Relaxed structures from a DFT study of Cl on N's site in AlN (P63mc)

They can include metastable forms and reference structures, such as a clean host or a free molecule. Learned potentials proposed many of the starting structures, and made any amorphous part.

A periodic cell (Al78ClN77, charge -2, atomic moments summing to 0.6 μB), relaxed in r2SCAN:
156
Lattice="10.8748 2.6908 4.9791 6.2141 5.3816 -9.9581 -1.5535 8.0724 9.9581" pbc="T T T"
Al 7.664 6.35 -7.201
N 10.899 6.29 -5.559
N 4.527 6.219 -5.336
N 7.89 6.217 -5.309
Al 6.207 7.189 -5.159
Al 12.44 7.193 -4.983
Al 4.651 4.453 -4.92
Al 9.372 7.196 -4.904
N 6.202 7.191 -3.111
N 12.428 7.186 -3.075
N 15.515 7.242 -3.099
N 14.015 9.831 -3.108
N 10.896 9.886 -3.087
N 7.766 4.443 -3.009
N 4.659 4.451 -3.032
N 9.361 7.205 -3.008
N 7.804 9.889 -3.032
Al 7.747 6.297 -2.574
Al 3.098 3.584 -2.493
Al 6.203 3.559 -2.473
Al 4.664 6.29 -2.547
Al 10.892 6.288 -2.469
Al 14.009 6.319 -2.515
Al 6.209 8.974 -2.547
Al 9.348 9.002 -2.474
Al 12.46 8.994 -2.509
Al 15.637 9.044 -2.24
N 3.064 3.574 -0.602
N 6.177 3.579 -0.587
N 4.644 6.275 -0.612
N 7.744 6.298 -0.647
N 10.884 6.285 -0.556
N 13.987 6.273 -0.623
N 6.198 8.996 -0.609
N 9.314 9.003 -0.588
N 12.403 9.003 -0.608
N 4.661 11.714 -0.598
N 7.763 11.686 -0.592
N 10.863 11.676 -0.593
N 13.968 11.679 -0.556
Al 7.718 4.515 -0.073
Al 9.283 7.202 -0.075
Al 12.468 7.214 -0.051
Al 3.068 1.776 -0.003
Al 4.612 4.482 -0.004
Al 10.878 4.489 -0.001
Al 3.105 7.184 -0.014
Al 6.19 7.195 -0.046
Al 4.662 9.917 0.002
Al 7.747 9.892 -0.016
Al 10.862 9.884 -0.002
Al 6.217 12.618 0.001
Al 9.312 12.574 0.004
Al 13.933 9.894 0.068
N 7.69 4.521 1.81
N 9.265 7.217 1.809
N 12.471 7.222 1.827
N 3.078 1.752 1.891
N 1.492 4.495 1.883
N 4.588 4.474 1.901
N 3.104 7.195 1.884
N 6.188 7.198 1.871
N 4.662 9.941 1.905
N 7.75 9.895 1.888
N 10.862 9.872 1.9
N 6.24 12.622 1.895
N 9.32 12.564 1.904
N 12.403 12.564 1.906
N 10.868 4.492 1.961
N 13.947 9.908 1.959
N 15.494 12.588 1.955
Al 9.178 3.536 2.31
Al 10.866 6.43 2.304
Al 7.742 6.298 2.45
Al 2.984 3.53 2.516
Al 6.158 3.603 2.467
Al 1.554 6.268 2.463
Al 4.642 6.277 2.47
Al 3.126 8.997 2.459
Al 6.195 8.999 2.475
Al 9.292 8.993 2.471
Al 12.422 8.991 2.505
Al 7.745 11.695 2.489
Al 10.858 11.667 2.498
Al 13.96 11.689 2.528
Al 4.661 11.804 2.516
Al 9.29 14.361 2.493
Al 12.407 14.351 2.488
Al 10.869 4.495 4.04
N 9.229 3.553 4.149
N 10.869 6.386 4.145
N 7.786 6.275 4.349
N 3.118 3.598 4.428
N 6.212 3.599 4.368
N 1.588 6.297 4.364
N 4.678 6.291 4.377
N 3.126 8.974 4.357
N 6.225 8.961 4.383
N 9.321 8.975 4.371
N 12.418 8.978 4.393
N 7.776 11.644 4.399
N 4.666 11.659 4.429
N 10.871 11.671 4.398
N 13.977 11.687 4.421
N 12.433 14.361 4.384
N -0.002 3.746 4.621
Al 1.581 9.876 4.916
Al 1.588 4.526 5.038
Al 4.673 4.499 4.971
Al 7.795 4.474 4.955
Al 3.126 7.19 4.958
Al 6.245 7.163 4.978
Al 9.354 7.162 4.952
Al 12.379 7.165 4.972
Al 4.673 9.862 4.965
Al 7.777 9.858 4.974
Al 10.869 9.873 4.979
Al 9.312 12.57 4.984
Al 12.423 12.576 4.99
Al 13.979 15.307 4.97
Al 6.231 12.517 5.054
Cl 10.881 4.49 6.127
N 0.007 7.124 6.8
N 9.377 7.177 6.845
N 1.602 9.884 6.797
N 6.269 7.15 6.88
N 3.122 7.183 6.865
N 4.68 9.845 6.868
N 7.778 9.864 6.88
N 10.874 9.886 6.88
N 9.318 12.566 6.896
N 12.424 12.576 6.887
Al 0.118 8.902 7.293
Al 9.336 8.939 7.44
Al 7.886 6.219 7.49
Al 1.569 6.284 7.475
Al 4.692 6.289 7.462
Al 6.231 8.943 7.453
Al 3.125 8.972 7.456
Al 7.775 11.65 7.486
Al 10.878 11.67 7.465
Al 10.874 6.17 7.717
N 0.082 8.931 9.132
N 6.193 8.972 9.35
N 9.301 8.979 9.334
N 3.101 8.979 9.353
N 7.764 11.672 9.399
N 10.871 11.657 9.383
Al 7.754 9.848 9.909
Al 10.879 9.823 9.898
Al 6.199 7.184 9.959
Al 9.285 7.214 10.023
Al 4.643 9.867 9.959
N 7.746 9.827 11.786
N 4.647 9.873 11.855
Al 9.313 8.991 12.449

A periodic cell (Al78ClN77, charge -1, atomic moments summing to 0.3 μB), relaxed in r2SCAN:
156
Lattice="10.8748 2.6908 4.9791 6.2141 5.3816 -9.9581 -1.5535 8.0724 9.9581" pbc="T T T"
Al 7.783 6.383 -7.228
N 10.887 6.28 -5.547
N 4.539 6.206 -5.364
N 7.865 6.203 -5.35
Al 6.201 7.184 -5.13
Al 12.43 7.184 -4.968
Al 4.639 4.438 -4.91
Al 9.356 7.182 -4.894
N 6.195 7.178 -3.106
N 12.419 7.18 -3.06
N 13.965 9.844 -3.104
N 10.869 9.878 -3.074
N 4.654 4.447 -3.026
N 7.761 4.439 -3.008
N 9.345 7.191 -3.006
N 15.535 7.269 -3.05
N 7.783 9.88 -3.025
Al 3.091 3.58 -2.483
Al 6.198 3.557 -2.459
Al 4.654 6.279 -2.528
Al 7.74 6.284 -2.544
Al 10.88 6.276 -2.454
Al 13.999 6.314 -2.494
Al 6.198 8.962 -2.523
Al 9.326 8.99 -2.461
Al 12.421 8.985 -2.494
Al 15.5 9.066 -2.26
N 3.062 3.572 -0.592
N 6.174 3.57 -0.574
N 4.638 6.271 -0.599
N 7.735 6.29 -0.63
N 13.976 6.264 -0.605
N 6.19 8.983 -0.596
N 9.303 8.995 -0.575
N 12.395 8.992 -0.594
N 4.651 11.703 -0.573
N 7.747 11.678 -0.566
N 10.856 11.668 -0.579
N 13.962 11.662 -0.554
N 10.87 6.274 -0.542
Al 7.715 4.506 -0.052
Al 9.275 7.194 -0.053
Al 3.076 1.775 -0.01
Al 4.612 4.478 0.004
Al 10.867 4.48 0.018
Al 3.094 7.172 -0.001
Al 6.183 7.184 -0.025
Al 12.451 7.201 -0.033
Al 4.651 9.897 0.004
Al 7.737 9.88 0.002
Al 10.852 9.877 0.013
Al 6.204 12.612 0.02
Al 9.305 12.564 0.017
Al 12.408 12.557 0.014
Al 13.928 9.878 0.077
N 7.688 4.513 1.832
N 9.257 7.215 1.831
N 12.459 7.212 1.846
N 3.114 1.766 1.888
N 1.485 4.467 1.901
N 4.596 4.473 1.909
N 3.093 7.18 1.899
N 6.181 7.189 1.886
N 4.65 9.915 1.909
N 7.735 9.895 1.905
N 10.853 9.867 1.914
N 9.311 12.557 1.92
N 12.4 12.555 1.92
N 6.202 12.651 1.942
N 10.861 4.484 1.985
N 13.941 9.891 1.961
N 15.491 12.574 1.958
Al 9.175 3.527 2.329
Al 10.855 6.421 2.329
Al 3.013 3.547 2.519
Al 6.158 3.592 2.479
Al 1.544 6.253 2.478
Al 4.637 6.271 2.486
Al 7.735 6.292 2.464
Al 3.109 8.978 2.476
Al 6.19 8.984 2.488
Al 9.283 8.991 2.488
Al 12.411 8.981 2.517
Al 4.653 11.728 2.514
Al 7.736 11.693 2.509
Al 10.854 11.658 2.513
Al 13.955 11.673 2.536
Al 12.413 14.341 2.507
Al 9.312 14.352 2.505
Al 10.862 4.487 4.053
N 9.221 3.546 4.176
N 10.86 6.369 4.179
N 3.102 3.584 4.432
N 6.197 3.589 4.38
N 1.576 6.284 4.378
N 4.665 6.28 4.39
N 7.772 6.272 4.364
N 3.118 8.964 4.372
N 6.213 8.959 4.392
N 9.311 8.963 4.389
N 12.408 8.967 4.407
N 7.77 11.638 4.413
N 4.656 11.659 4.421
N 10.862 11.663 4.414
N 13.965 11.673 4.428
N 12.43 14.355 4.412
N -0.013 3.713 4.594
Al 1.571 9.865 4.934
Al 1.572 4.513 5.044
Al 4.657 4.489 4.983
Al 7.772 4.473 4.953
Al 3.114 7.178 4.975
Al 6.227 7.162 4.985
Al 9.339 7.153 4.968
Al 12.377 7.157 4.982
Al 7.768 9.85 4.99
Al 4.664 9.859 4.978
Al 10.859 9.864 4.993
Al 9.306 12.559 5.003
Al 12.415 12.566 5.005
Al 13.973 15.302 4.989
Al 6.225 12.505 5.059
Cl 10.866 4.467 6.154
N -0.002 7.117 6.821
N 1.594 9.879 6.816
N 9.363 7.148 6.87
N 3.107 7.176 6.88
N 6.242 7.152 6.888
N 4.669 9.847 6.877
N 7.771 9.852 6.893
N 10.868 9.875 6.895
N 9.312 12.557 6.911
N 12.42 12.575 6.902
Al 0.11 8.895 7.313
Al 7.831 6.239 7.492
Al 1.556 6.278 7.494
Al 4.67 6.283 7.476
Al 6.217 8.945 7.465
Al 9.329 8.929 7.455
Al 3.119 8.966 7.469
Al 7.769 11.64 7.5
Al 10.87 11.662 7.483
Al 10.87 6.162 7.701
N 0.073 8.925 9.159
N 9.297 8.967 9.348
N 3.099 8.968 9.365
N 6.189 8.962 9.362
N 10.862 11.649 9.399
N 7.756 11.663 9.413
Al 7.749 9.839 9.924
Al 10.87 9.818 9.917
Al 9.28 7.201 10.026
Al 4.641 9.858 9.971
N 7.746 9.817 11.804
N 4.656 9.863 11.87
Al 9.308 8.979 12.463

A periodic cell (Al32ClN31), relaxed in r2SCAN:
64
Lattice="7.7677 2.6908 -4.9791 -1.5535 8.0724 -4.9791 7.7677 2.6908 4.9791" pbc="T T T"
N 7.777 9.85 -8.057
N 4.612 9.844 -8.036
Al 6.196 8.971 -7.484
N 7.772 6.311 -5.663
N 4.657 6.271 -5.6
N 3.14 8.973 -5.565
N 6.227 8.964 -5.599
N 9.32 8.955 -5.608
N 10.861 11.653 -5.555
Al 7.767 4.49 -5.501
Al 6.209 7.159 -5.015
Al 9.336 7.156 -5.017
Al 10.845 9.848 -4.958
Al 7.776 9.86 -5.012
Al 12.388 12.576 -4.957
Al 3.151 7.191 -4.95
Al 4.701 9.818 -4.93
N 6.127 7.119 -3.168
N 9.417 7.099 -3.178
N 7.781 10.005 -3.192
N 1.55 4.484 -3.104
N 4.621 4.472 -3.087
Cl 7.753 4.537 -3.132
N 10.965 4.454 -3.091
N 3.121 7.173 -3.053
N 12.44 7.159 -3.085
N 4.747 9.821 -3.05
N 10.802 9.82 -3.065
N 13.926 9.88 -3.084
Al 3.067 3.588 -2.508
Al 1.582 6.253 -2.515
Al 4.658 6.269 -2.485
Al 10.894 6.259 -2.505
Al 3.207 8.944 -2.468
Al 12.377 8.958 -2.502
Al 10.842 11.588 -2.482
Al 5.93 3.43 -2.352
Al 9.598 3.454 -2.412
Al 6.41 8.919 -2.418
Al 9.151 8.906 -2.425
Al 7.77 6.922 -2.274
N 1.594 0.89 -0.634
N 3.132 3.571 -0.629
N 9.329 3.606 -0.607
N 4.652 6.276 -0.583
N 10.867 6.283 -0.602
N 13.941 6.273 -0.628
N 6.207 3.564 -0.536
N 7.75 6.242 -0.486
N 6.159 9.027 -0.486
N 9.383 9.026 -0.495
Al 3.141 1.788 -0.015
Al 4.641 4.499 0.023
Al 7.769 4.468 0.039
Al 10.885 4.503 0.003
Al 6.188 7.209 0.01
Al 9.317 7.212 -0.015
Al 12.413 7.193 -0.02
Al 7.775 9.848 -0.013
N 10.902 4.508 1.887
N 7.76 4.493 1.983
Al 6.187 3.531 2.448
Al 9.374 3.606 2.434
Al 7.736 6.341 2.403

A periodic cell (Al32ClN31, charge +2), relaxed in HSE06:
64
Lattice="7.7677 2.6908 -4.9791 -1.5535 8.0724 -4.9791 7.7677 2.6908 4.9791" pbc="T T T"
N 7.79 9.841 -8.048
N 4.649 9.851 -8.049
Al 6.215 8.974 -7.45
Al 7.771 4.484 -5.571
N 4.668 6.276 -5.55
N 7.767 6.315 -5.615
N 3.114 8.967 -5.565
N 6.217 8.973 -5.56
N 9.326 8.968 -5.567
N 10.879 11.659 -5.566
Al 4.657 4.487 -4.98
Al 0.011 7.172 -4.981
Al 3.114 7.174 -4.969
Al 6.212 7.18 -4.98
Al 9.318 7.178 -4.978
Al 4.664 9.835 -4.959
Al 7.771 9.829 -4.951
Al 10.875 9.868 -4.978
Al 12.426 12.562 -4.979
N 1.559 4.485 -3.084
N 4.626 4.485 -3.068
Cl 7.771 4.484 -3.145
N 10.91 4.481 -3.068
N 3.11 7.175 -3.07
N 6.199 7.209 -3.068
N 9.329 7.197 -3.069
N 12.4 7.19 -3.073
N 7.778 9.841 -3.072
N 4.663 9.865 -3.085
N 10.885 9.864 -3.082
N 13.956 9.887 -3.073
Al 3.066 3.581 -2.474
Al -0.013 3.667 -2.536
Al 1.586 6.246 -2.481
Al 4.656 6.284 -2.474
Al 10.872 6.28 -2.47
Al 3.153 8.959 -2.481
Al 6.199 9.012 -2.474
Al 9.358 8.996 -2.48
Al 12.423 8.974 -2.469
Al 10.872 11.619 -2.48
Al 5.92 3.426 -2.344
Al 9.619 3.418 -2.341
Al 7.762 6.615 -2.343
N 1.59 0.877 -0.636
N 3.1 3.583 -0.578
N 4.66 6.281 -0.585
N 10.874 6.277 -0.581
N 13.95 6.264 -0.636
N 6.217 8.98 -0.578
N 9.329 8.968 -0.587
N 6.204 3.589 -0.531
N 9.331 3.584 -0.527
N 7.764 6.289 -0.531
Al 3.116 1.789 -0.001
Al 4.625 4.509 0.031
Al 10.911 4.503 0.028
Al 6.177 7.197 0.03
Al 9.351 7.191 0.021
Al 7.766 4.487 0.056
N 10.902 4.49 1.908
N 7.766 4.488 2.01
Al 9.389 3.55 2.444
Al 6.141 3.563 2.442

A periodic cell (Al32ClN31), relaxed in HSE06:
64
Lattice="7.7677 2.6908 -4.9791 -1.5535 8.0724 -4.9791 7.7677 2.6908 4.9791" pbc="T T T"
N 4.681 9.936 -8.01
N 7.788 9.904 -8.014
Al 3.141 8.984 -7.433
Al 6.218 9.015 -7.431
N 7.767 6.37 -5.748
N 4.677 6.28 -5.522
N 3.115 8.956 -5.54
N 6.223 8.971 -5.537
N 9.349 8.954 -5.532
N 10.913 11.662 -5.531
Al 4.707 4.477 -4.971
Al 9.286 7.147 -4.972
Al 0.022 7.214 -4.978
Al 6.253 7.158 -4.971
Al 12.446 12.619 -4.971
Al 3.123 7.177 -4.944
Al 4.655 9.801 -4.922
Al 7.793 9.802 -4.929
Al 10.88 9.875 -4.942
Cl 7.803 4.478 -3.759
N 1.628 4.534 -3.063
N 12.35 7.216 -3.06
N 4.665 9.795 -3.061
N 7.782 9.796 -3.068
N 13.918 9.931 -3.06
N 4.715 4.479 -3.035
N 10.862 4.466 -3.035
N 6.255 7.15 -3.035
N 9.28 7.14 -3.032
N 3.128 7.175 -3.046
N 10.87 9.881 -3.045
Al 3.136 3.601 -2.453
Al 4.685 6.275 -2.466
Al 10.847 6.27 -2.453
Al 9.335 8.95 -2.454
Al 6.227 8.955 -2.452
Al 1.583 6.295 -2.447
Al 3.117 8.953 -2.447
Al 12.417 8.987 -2.44
Al 6.204 3.601 -2.254
Al 9.37 3.57 -2.279
Al 7.76 6.301 -2.257
Al 0.014 1.797 -0.927
N 1.648 0.853 -0.769
N 13.914 6.25 -0.769
N 3.084 3.577 -0.558
N 4.664 6.288 -0.567
N 10.889 6.288 -0.559
N 6.222 9.01 -0.557
N 9.346 8.986 -0.562
N 6.122 3.54 -0.352
N 9.419 3.543 -0.384
N 7.773 6.396 -0.357
Al 7.767 4.494 -0.176
Al 3.094 1.773 0.001
Al 10.953 4.513 0.049
Al 4.586 4.512 0.056
Al 6.164 7.242 0.056
Al 9.384 7.228 0.055
N 10.953 4.525 1.911
N 7.777 4.492 2.022
Al 6.117 3.538 2.318
Al 9.438 3.532 2.328
Al 7.772 6.405 2.319

A periodic cell (Al32ClN31, charge -1, net moment 1 μB), relaxed in HSE06:
64
Lattice="7.7677 2.6908 -4.9791 -1.5535 8.0724 -4.9791 7.7677 2.6908 4.9791" pbc="T T T"
N 4.656 9.965 -8.004
N 7.766 9.96 -8
Al 3.126 8.996 -7.439
Al 6.201 9.049 -7.431
N 7.745 6.369 -5.764
N 3.103 8.941 -5.553
N 4.663 6.28 -5.525
N 6.205 8.961 -5.538
N 9.332 8.955 -5.541
N 10.892 11.662 -5.531
Al 6.243 7.148 -4.958
Al 9.263 7.147 -4.977
Al 0.004 7.231 -4.964
Al 12.424 12.628 -4.969
Al 3.11 7.17 -4.939
Al 4.637 9.783 -4.914
Al 7.773 9.79 -4.928
Al 10.855 9.876 -4.941
Cl 7.762 4.46 -3.807
N 4.667 4.473 -3.058
N 10.907 4.456 -3.081
N 1.594 4.551 -3.059
N 9.258 7.162 -3.063
N 4.672 9.767 -3.054
N 7.762 9.783 -3.063
N 13.884 9.953 -3.055
N 6.269 7.122 -3.03
N 3.128 7.163 -3.041
N 12.306 7.217 -3.048
N 10.844 9.89 -3.045
Al 3.105 3.611 -2.466
Al 1.554 6.323 -2.452
Al 4.7 6.254 -2.459
Al 3.115 8.943 -2.453
Al 9.312 8.94 -2.456
Al 10.778 6.239 -2.45
Al 6.228 8.918 -2.445
Al 12.389 8.99 -2.441
Al 6.171 3.657 -2.222
Al 9.355 3.702 -2.247
Al 7.798 6.171 -2.231
Al -0.012 1.794 -0.949
N 1.631 0.853 -0.795
N 13.882 6.241 -0.799
N 3.058 3.577 -0.574
N 4.637 6.285 -0.556
N 10.865 6.288 -0.552
N 9.326 8.988 -0.557
N 6.205 9.018 -0.547
N 6.086 3.518 -0.297
N 9.394 3.521 -0.332
N 7.743 6.404 -0.316
Al 7.741 4.5 -0.194
Al 3.084 1.768 -0.017
Al 12.451 7.162 -0.004
Al 4.553 4.505 0.072
Al 10.923 4.512 0.05
Al 6.141 7.245 0.056
Al 9.358 7.225 0.056
N 10.93 4.529 1.911
N 7.746 4.494 2.02
Al 6.084 3.526 2.287
Al 9.408 3.528 2.296
Al 7.739 6.411 2.303

A periodic cell (Al32ClN31, charge -2, net moment 2 μB), relaxed in HSE06:
64
Lattice="7.7677 2.6908 -4.9791 -1.5535 8.0724 -4.9791 7.7677 2.6908 4.9791" pbc="T T T"
N 4.632 9.938 -8.043
N 7.803 9.906 -8.04
Al 3.128 8.997 -7.441
Al 6.2 9.104 -7.425
N 7.746 6.381 -5.789
N 4.664 6.276 -5.527
N 3.103 8.944 -5.548
N 6.203 8.966 -5.529
N 9.329 8.955 -5.542
N 10.892 11.66 -5.544
Al 4.695 4.467 -4.974
Al 9.255 7.144 -4.979
Al 0.01 7.224 -4.979
Al 6.245 7.153 -4.973
Al 12.422 12.628 -4.979
Al 3.118 7.169 -4.934
Al 4.639 9.796 -4.914
Al 7.77 9.794 -4.922
Al 10.85 9.881 -4.944
Cl 7.773 4.48 -3.821
N 10.857 4.433 -3.064
N 1.628 4.54 -3.053
N 4.701 4.457 -3.055
N 6.259 7.154 -3.053
N 9.244 7.163 -3.065
N 4.65 9.773 -3.053
N 7.758 9.783 -3.058
N 3.145 7.152 -3.04
N 12.283 7.219 -3.044
N 10.834 9.889 -3.047
N 13.871 9.969 -3.043
Al 3.14 3.608 -2.457
Al 4.737 6.234 -2.451
Al 1.571 6.309 -2.458
Al 3.089 8.938 -2.46
Al 6.213 8.929 -2.456
Al 9.309 8.935 -2.461
Al 10.752 6.222 -2.447
Al 12.383 8.995 -2.441
Al 6.289 3.646 -2.21
Al 9.238 3.635 -2.212
Al 7.755 6.183 -2.209
Al -0.01 1.798 -0.961
N 1.635 0.848 -0.812
N 13.882 6.243 -0.811
N 3.057 3.573 -0.563
N 10.872 6.288 -0.551
N 6.202 9.018 -0.562
N 9.34 8.985 -0.567
N 4.634 6.293 -0.546
N 6.078 3.532 -0.259
N 9.421 3.53 -0.267
N 7.748 6.424 -0.26
Al 7.747 4.496 -0.235
Al 3.07 1.76 -0.003
Al 4.55 4.51 0.072
Al 10.939 4.518 0.055
Al 9.372 7.228 0.065
Al 6.136 7.257 0.073
N 10.941 4.534 1.918
N 7.741 4.5 2.035
Al 6.076 3.537 2.267
Al 9.406 3.538 2.266
Al 7.742 6.422 2.269

A periodic cell (Al32ClN31, charge -4, net moment 2 μB), relaxed in HSE06:
64
Lattice="7.7677 2.6908 -4.9791 -1.5535 8.0724 -4.9791 7.7677 2.6908 4.9791" pbc="T T T"
N 7.815 9.83 -8.182
N 4.675 9.968 -8.023
Al 3.159 8.999 -7.481
Al 6.242 9.134 -7.426
N 7.759 6.401 -5.714
N 3.163 8.91 -5.605
N 4.687 6.268 -5.535
N 6.216 8.971 -5.524
N 9.318 8.965 -5.504
N 10.904 11.665 -5.493
Al 4.688 4.456 -4.97
Al 6.25 7.168 -4.963
Al 9.275 7.152 -4.958
Al 3.142 7.162 -4.945
Al 4.644 9.802 -4.899
Al 7.752 9.85 -4.874
Al 10.854 9.882 -4.944
Al 12.428 12.619 -4.947
Cl 7.902 4.405 -3.775
N 4.694 4.474 -3.073
N 3.179 7.141 -3.051
N 6.246 7.15 -3.063
N 9.251 7.12 -3.055
N 10.858 9.872 -3.056
N 1.61 4.559 -3.038
N 12.278 7.21 -3.024
N 7.773 9.69 -2.983
N 4.653 9.773 -3.032
N 13.886 9.983 -3.029
Al 3.136 3.62 -2.493
Al 9.335 8.899 -2.464
Al 4.749 6.227 -2.441
Al 10.738 6.152 -2.439
Al 1.568 6.365 -2.436
Al 3.047 8.928 -2.433
Al 6.205 8.915 -2.447
Al 12.404 8.985 -2.444
Al 9.578 3.56 -2.34
Al 6.255 3.693 -2.232
Al 7.723 6.171 -2.243
N 1.662 0.837 -0.858
Al 0 1.797 -0.903
N 13.878 6.227 -0.742
N 3.066 3.62 -0.615
N 6.188 8.994 -0.568
N 9.388 8.961 -0.585
Al 7.809 4.45 -0.468
N 4.644 6.287 -0.537
N 10.877 6.289 -0.532
N 6.071 3.516 -0.289
N 7.762 6.42 -0.305
Al 3.13 1.776 -0.162
Al 7.798 9.887 -0.098
Al 10.808 4.455 -0.002
Al 4.564 4.494 0.089
Al 6.163 7.24 0.085
Al 9.369 7.217 0.077
N 9.217 3.578 0.332
N 3.252 1.817 1.673
N 10.995 4.558 1.944
Al 9.356 3.555 2.189
N 7.646 4.561 2.22
Al 6.081 3.546 2.33
Al 7.738 6.417 2.342

A periodic cell (Al32ClN31, charge -3, net moment 1 μB), relaxed in HSE06:
64
Lattice="7.7677 2.6908 -4.9791 -1.5535 8.0724 -4.9791 7.7677 2.6908 4.9791" pbc="T T T"
N 4.624 9.943 -8.05
N 7.807 9.935 -8.04
Al 3.133 8.999 -7.45
Al 6.205 9.135 -7.421
N 7.747 6.383 -5.803
N 3.117 8.929 -5.565
N 9.326 8.974 -5.565
N 4.674 6.277 -5.521
N 6.207 8.958 -5.525
N 10.882 11.662 -5.548
Al 4.711 4.465 -4.972
Al 6.259 7.145 -4.959
Al 0.011 7.236 -4.974
Al 9.255 7.16 -5.005
Al 12.419 12.634 -4.986
Al 3.126 7.16 -4.933
Al 4.642 9.779 -4.9
Al 7.766 9.796 -4.924
Al 10.845 9.884 -4.947
Cl 7.722 4.448 -3.836
N 10.927 4.408 -3.118
N 9.247 7.227 -3.124
N 7.759 9.783 -3.057
N 10.838 9.9 -3.051
N 4.706 4.447 -3.048
N 1.624 4.551 -3.049
N 3.17 7.136 -3.041
N 6.291 7.134 -3.039
N 12.237 7.213 -3.015
N 4.677 9.747 -3.043
N 13.858 9.986 -3.033
Al 3.139 3.615 -2.467
Al 1.569 6.328 -2.473
Al 3.113 8.925 -2.468
Al 9.313 8.951 -2.47
Al 4.773 6.215 -2.44
Al 10.636 6.157 -2.416
Al 6.234 8.909 -2.448
Al 12.377 8.986 -2.437
Al 6.294 3.648 -2.177
Al 9.241 3.77 -2.199
Al 7.865 6.122 -2.202
Al -0.016 1.796 -0.974
N 1.64 0.85 -0.83
N 13.873 6.233 -0.839
N 3.051 3.574 -0.58
N 6.204 9.017 -0.553
N 9.342 8.982 -0.569
N 4.627 6.29 -0.536
N 10.888 6.303 -0.516
Al 7.723 4.49 -0.271
N 6.04 3.514 -0.18
N 9.406 3.528 -0.223
N 7.734 6.424 -0.218
Al 3.086 1.756 -0.026
Al 4.52 4.507 0.109
Al 10.925 4.527 0.056
Al 9.368 7.219 0.068
Al 6.129 7.256 0.083
N 10.944 4.538 1.922
N 7.73 4.502 2.042
Al 6.053 3.531 2.23
Al 9.395 3.544 2.236
Al 7.732 6.422 2.247

A periodic cell (Al32ClN31, charge +1, net moment 1 μB), relaxed in HSE06:
64
Lattice="7.7677 2.6908 -4.9791 -1.5535 8.0724 -4.9791 7.7677 2.6908 4.9791" pbc="T T T"
N 4.633 9.849 -8.042
N 7.781 9.847 -8.048
Al 6.205 8.973 -7.459
N 4.659 6.269 -5.571
N 7.768 6.314 -5.63
N 3.126 8.966 -5.561
N 6.222 8.968 -5.575
N 9.322 8.963 -5.582
N 10.872 11.654 -5.557
Al 7.769 4.488 -5.512
Al 3.126 7.177 -4.96
Al 6.205 7.168 -4.996
Al 9.328 7.168 -4.994
Al 7.772 9.845 -4.977
Al 10.861 9.857 -4.963
Al 12.411 12.563 -4.967
Al 4.681 9.827 -4.942
N 1.556 4.483 -3.079
N 4.624 4.475 -3.074
Cl 7.764 4.54 -3.122
N 10.936 4.468 -3.077
N 3.111 7.17 -3.062
N 6.147 7.166 -3.123
N 9.386 7.154 -3.126
N 12.424 7.17 -3.076
N 4.703 9.842 -3.063
N 10.846 9.842 -3.068
N 7.779 9.919 -3.126
N 13.941 9.882 -3.067
Al 3.07 3.581 -2.483
Al 1.581 6.251 -2.49
Al 4.653 6.273 -2.477
Al 10.884 6.269 -2.484
Al 3.176 8.948 -2.472
Al 9.267 8.951 -2.454
Al 12.4 8.961 -2.48
Al 10.859 11.606 -2.476
Al 9.599 3.442 -2.375
Al 6.292 8.961 -2.446
Al 5.939 3.434 -2.349
Al 7.765 6.83 -2.283
N 1.591 0.883 -0.627
N 3.116 3.575 -0.598
N 9.33 3.594 -0.562
N 4.656 6.277 -0.58
N 10.872 6.277 -0.587
N 13.949 6.266 -0.624
N 6.209 3.576 -0.532
N 7.759 6.267 -0.492
N 6.192 8.997 -0.531
N 9.349 8.987 -0.542
Al 3.129 1.788 -0.004
Al 4.635 4.5 0.029
Al 10.898 4.5 0.019
Al 6.181 7.198 0.035
Al 9.339 7.194 0.021
Al 12.42 7.181 -0.005
Al 7.776 9.857 0.001
Al 7.769 4.479 0.052
N 10.901 4.496 1.901
N 7.766 4.488 1.999
Al 9.38 3.575 2.445
Al 7.746 6.344 2.434
Al 6.169 3.546 2.452

A periodic cell (Al32ClN31, charge -2), relaxed in HSE06:
64
Lattice="7.7677 2.6908 -4.9791 -1.5535 8.0724 -4.9791 7.7677 2.6908 4.9791" pbc="T T T"
N 4.648 9.952 -8.012
N 7.762 9.988 -8.004
Al 3.128 8.997 -7.45
Al 6.208 9.066 -7.43
N 7.746 6.371 -5.78
N 3.113 8.924 -5.572
N 9.329 8.977 -5.567
N 4.674 6.278 -5.516
N 6.205 8.957 -5.532
N 10.885 11.664 -5.537
Al 4.7 4.467 -4.973
Al 0.003 7.244 -4.958
Al 9.263 7.168 -5.009
Al 12.421 12.629 -4.974
Al 6.258 7.141 -4.947
Al 3.115 7.16 -4.938
Al 4.634 9.763 -4.895
Al 7.77 9.797 -4.936
Al 10.851 9.879 -4.946
Cl 7.7 4.431 -3.819
N 10.968 4.429 -3.129
N 1.594 4.563 -3.057
N 9.274 7.248 -3.132
N 7.761 9.792 -3.067
N 13.871 9.961 -3.053
N 4.698 4.462 -3.036
N 3.15 7.145 -3.044
N 6.305 7.096 -3.014
N 12.265 7.211 -3.02
N 4.696 9.74 -3.041
N 10.849 9.902 -3.05
Al 3.113 3.619 -2.477
Al 4.726 6.242 -2.452
Al 1.545 6.348 -2.469
Al 3.129 8.929 -2.46
Al 9.317 8.965 -2.468
Al 10.673 6.184 -2.425
Al 6.251 8.897 -2.438
Al 12.383 8.981 -2.436
Al 6.196 3.622 -2.176
Al 9.335 3.842 -2.23
Al 7.947 6.138 -2.227
Al -0.018 1.789 -0.961
N 1.634 0.857 -0.806
N 13.874 6.23 -0.82
N 3.048 3.574 -0.593
N 9.326 8.988 -0.561
N 4.631 6.278 -0.549
N 10.881 6.306 -0.512
N 6.207 9.017 -0.541
N 9.38 3.525 -0.295
N 7.728 6.397 -0.289
N 6.039 3.5 -0.215
Al 7.716 4.484 -0.223
Al 3.099 1.763 -0.032
Al 10.911 4.522 0.049
Al 4.515 4.498 0.106
Al 6.135 7.243 0.058
Al 9.351 7.219 0.059
N 10.928 4.531 1.915
N 7.732 4.502 2.031
Al 6.062 3.518 2.258
Al 9.39 3.539 2.275
Al 7.732 6.415 2.281
